Relaxed structures: Y6GaTe5

In Y6GaTe5, one Y atom in 18 (site 1 of 2) was replaced by Ti or La. All runs used one cell of 36 atoms, in which the atoms and the lattice relaxed.

Y6GaTe5 (C2/m), relaxed in HSE06:
{"group": "C2/m", "cell": {"a": 7.499, "b": 12.984, "c": 7.497, "beta": 109.26}, "sites": [["Ga", "2a", 0, 0, 0], ["Te", "2d", 0, 0.5, 0.5], ["Te", "4g", 0, 0.3353, 0], ["Te", "4h", 0, 0.1755, 0.5], ["Y", "4i", 0.2283, 0, 0.7605], ["Y", "8j", 0.2313, 0.1546, 0.2324]]}

Ti substituting for Y (site 1 of 2) in Y6GaTe5 (C2/m), 1 in 18, spin-polarized, relaxed in r2SCAN:
36
Lattice="-1.2564 -6.4999 -7.0804 -1.2564 6.4999 -7.0804 10.0181 0 -7.1057" pbc="T T T"
Y 5.227 0 -19.541
Te 6.313 -2.219 -17.671
Te 2.511 0 -17.71
Te 6.313 2.219 -17.671
Y 7.622 -4.487 -15.832
Y 3.895 -1.983 -15.806
Ti 7.064 0 -15.774
Y 3.895 1.983 -15.806
Y 7.622 4.487 -15.832
Te 8.709 -2.054 -14.261
Te 8.709 2.054 -14.261
Te 1.254 -2.151 -14.186
Ga -2.504 0 -14.161
Te 1.254 2.151 -14.186
Ga 4.981 0 -14.113
Y 6.179 -2.02 -12.522
Y 2.695 0 -12.477
Y 6.179 2.02 -12.522
Te -0.002 -4.229 -10.641
Te 3.767 -2.293 -10.625
Te -0.05 0 -10.64
Te 7.518 0 -10.638
Te 3.767 2.293 -10.625
Te -0.002 4.229 -10.641
Y 1.335 -2.001 -8.758
Y 4.811 0 -8.784
Y 1.335 2.001 -8.758
Te 6.277 -2.135 -7.09
Ga 2.501 0 -7.103
Te 6.277 2.135 -7.09
Y -0.101 -4.455 -5.466
Y 3.66 -2.002 -5.456
Y 3.66 2.002 -5.456
Y -0.101 4.455 -5.466
Y 0.197 0 -5.402
Y 2.31 0 -1.703

Ti substituting for Y (site 1 of 2) in Y6GaTe5 (C2/m), 1 in 18, spin-polarized, relaxed in PBEsol:
36
Lattice="-1.2428 -6.384 -6.9653 -1.2428 6.384 -6.9653 9.8538 0 -6.9803" pbc="T T T"
Y 5.099 0 -19.185
Te 2.45 0 -17.415
Te 6.223 -2.152 -17.343
Te 6.223 2.152 -17.343
Y 7.474 -4.387 -15.569
Y 3.803 -1.977 -15.555
Y 3.803 1.977 -15.555
Y 7.474 4.387 -15.569
Ti 6.946 0 -15.513
Te 8.543 -1.967 -14.058
Te 8.543 1.967 -14.058
Te 1.225 -2.099 -13.949
Ga -2.48 0 -13.928
Ga 4.943 0 -13.892
Te 1.225 2.099 -13.949
Y 6.103 -2.036 -12.283
Y 6.103 2.036 -12.283
Y 2.621 0 -12.237
Te -0.014 -4.14 -10.465
Te 3.705 -2.263 -10.454
Te 7.393 0 -10.457
Te 3.705 2.263 -10.454
Te -0.014 4.14 -10.465
Te -0.129 0 -10.445
Y 4.752 0 -8.665
Y 1.307 -1.988 -8.634
Y 1.307 1.988 -8.634
Te 6.168 -2.088 -6.967
Ga 2.453 0 -6.986
Te 6.168 2.088 -6.967
Y -0.103 -4.329 -5.39
Y 3.606 -1.989 -5.354
Y 3.606 1.989 -5.354
Y -0.103 4.329 -5.39
Y 0.167 0 -5.281
Y 2.292 0 -1.7

Ti substituting for Y (site 1 of 2) in Y6GaTe5 (C2/m), 1 in 18, spin-polarized, relaxed in HSE06:
36
Lattice="-1.2555 -6.4855 -7.0484 -1.2555 6.4855 -7.0484 9.9733 0 -7.0669" pbc="T T T"
Y 5.175 0 -19.447
Te 6.273 -2.229 -17.588
Te 2.487 0 -17.628
Te 6.273 2.229 -17.588
Y 7.577 -4.475 -15.759
Y 7.577 4.475 -15.759
Y 3.858 -1.99 -15.735
Ti 7.099 0 -15.749
Y 3.858 1.99 -15.735
Te 8.666 -2.052 -14.184
Te 8.666 2.052 -14.184
Te 1.241 -2.14 -14.117
Ga -2.504 0 -14.094
Ga 4.972 0 -14.064
Te 1.241 2.14 -14.117
Y 6.148 -2.025 -12.444
Y 2.673 0 -12.409
Y 6.148 2.025 -12.444
Te -0.008 -4.211 -10.59
Te 3.739 -2.293 -10.573
Te -0.077 0 -10.574
Te 7.484 0 -10.586
Te 3.739 2.293 -10.573
Te -0.008 4.211 -10.59
Y 4.797 0 -8.753
Y 1.319 -2.004 -8.715
Y 1.319 2.004 -8.715
Te 6.244 -2.133 -7.053
Ga 2.489 0 -7.068
Te 6.244 2.133 -7.053
Y -0.104 -4.442 -5.438
Y 3.644 -2.005 -5.424
Y 0.193 0 -5.361
Y 3.644 2.005 -5.424
Y -0.104 4.442 -5.438
Y 2.306 0 -1.701

La substituting for Y (site 1 of 2) in Y6GaTe5 (C2/m), 1 in 18, relaxed in r2SCAN:
36
Lattice="-1.2784 -6.5431 -7.1199 -1.2784 6.5431 -7.1199 10.0453 0 -7.1188" pbc="T T T"
Y 5.182 0 -19.655
La 7.395 0 -16.01
Y 3.813 -2.023 -15.894
Y 3.813 2.023 -15.894
Ga 4.968 0 -14.253
Te 1.211 -2.163 -14.236
Te 1.211 2.163 -14.236
Y -1.39 -1.986 -12.557
Y 6.135 -1.998 -12.601
Y 2.68 0 -12.552
Y -1.39 1.986 -12.557
Y 6.135 1.998 -12.601
Te -0.029 -4.26 -10.671
Te 7.468 -4.181 -10.725
Te 3.737 -2.287 -10.677
Te 0.091 0 -10.73
Te 7.513 0 -10.676
Te 3.737 2.287 -10.677
Te 7.468 4.181 -10.725
Te -0.029 4.26 -10.671
Y 1.33 -2.015 -8.759
Y 8.881 -2.014 -8.766
Y 4.801 0 -8.815
Y 1.33 2.015 -8.759
Y 8.881 2.014 -8.766
Te -1.249 -2.22 -7.064
Te 6.264 -2.153 -7.119
Ga 2.498 0 -7.112
Ga 10.043 0 -7.118
Te -1.249 2.22 -7.064
Te 6.264 2.153 -7.119
Y 3.654 -2.015 -5.463
Y 3.654 2.015 -5.463
Y 0.178 0 -5.428
Te 5.015 0 -3.559
Y 2.312 0 -1.684

La substituting for Y (site 1 of 2) in Y6GaTe5 (C2/m), 1 in 18, relaxed in PBEsol:
36
Lattice="-1.2604 -6.4361 -7.0164 -1.2604 6.4361 -7.0164 9.8945 0 -7.0138" pbc="T T T"
Ga 7.373 0 -21.043
Y 5.079 0 -19.345
La 7.304 0 -15.796
Y 7.475 -4.432 -15.664
Y 3.742 -2.017 -15.676
Y 3.742 2.017 -15.676
Y 7.475 4.432 -15.664
Ga 4.893 0 -14.056
Te 1.191 -2.118 -14.028
Te 1.191 2.118 -14.028
Y -1.354 -1.976 -12.358
Y 6.046 -1.983 -12.41
Y 2.626 0 -12.353
Y -1.354 1.976 -12.358
Y 6.046 1.983 -12.41
Te 7.358 -4.105 -10.566
Te 0.096 0 -10.571
Te 7.358 4.105 -10.566
Te -0.031 -4.18 -10.515
Te 3.676 -2.258 -10.522
Te 7.399 0 -10.52
Te 3.676 2.258 -10.522
Te -0.031 4.18 -10.515
Y 4.75 0 -8.712
Y 1.296 -2.009 -8.64
Y 1.296 2.009 -8.64
Te -1.235 -2.176 -6.957
Te 6.169 -2.11 -7.014
Ga 2.458 0 -7.008
Te 6.169 2.11 -7.014
Te -1.235 2.176 -6.957
Y 3.61 -2.007 -5.372
Y 3.61 2.007 -5.372
Y 0.153 0 -5.322
Te 4.941 0 -3.508
Y 2.301 0 -1.685

La substituting for Y (site 1 of 2) in Y6GaTe5 (C2/m), 1 in 18, relaxed in HSE06:
36
Lattice="-1.275 -6.5164 -7.0938 -1.275 6.5164 -7.0938 10.0054 0 -7.0905" pbc="T T T"
Y 5.154 0 -19.564
La 7.375 0 -15.956
Y 7.566 -4.497 -15.826
Y 3.799 -2.022 -15.843
Y 3.799 2.022 -15.843
Y 7.566 4.497 -15.826
Te 1.205 -2.153 -14.187
Ga 4.949 0 -14.203
Te 1.205 2.153 -14.187
Y 6.113 -1.994 -12.553
Y 6.113 1.994 -12.553
Y -1.383 -1.984 -12.504
Y 2.668 0 -12.507
Y -1.383 1.984 -12.504
Te 7.439 -4.156 -10.683
Te 0.097 0 -10.696
Te 7.439 4.156 -10.683
Te -0.033 -4.238 -10.631
Te 3.718 -2.283 -10.636
Te 7.482 0 -10.631
Te 3.718 2.283 -10.636
Te -0.033 4.238 -10.631
Y 4.785 0 -8.79
Y 1.313 -2.015 -8.731
Y 1.313 2.015 -8.731
Te 6.237 -2.138 -7.089
Ga 2.483 0 -7.086
Ga 10.002 0 -7.088
Te 6.237 2.138 -7.089
Te -1.246 -2.21 -7.033
Te -1.246 2.21 -7.033
Y 3.64 -2.015 -5.438
Y 0.161 0 -5.403
Y 3.64 2.015 -5.438
Te 4.994 0 -3.546
Y 2.309 0 -1.681
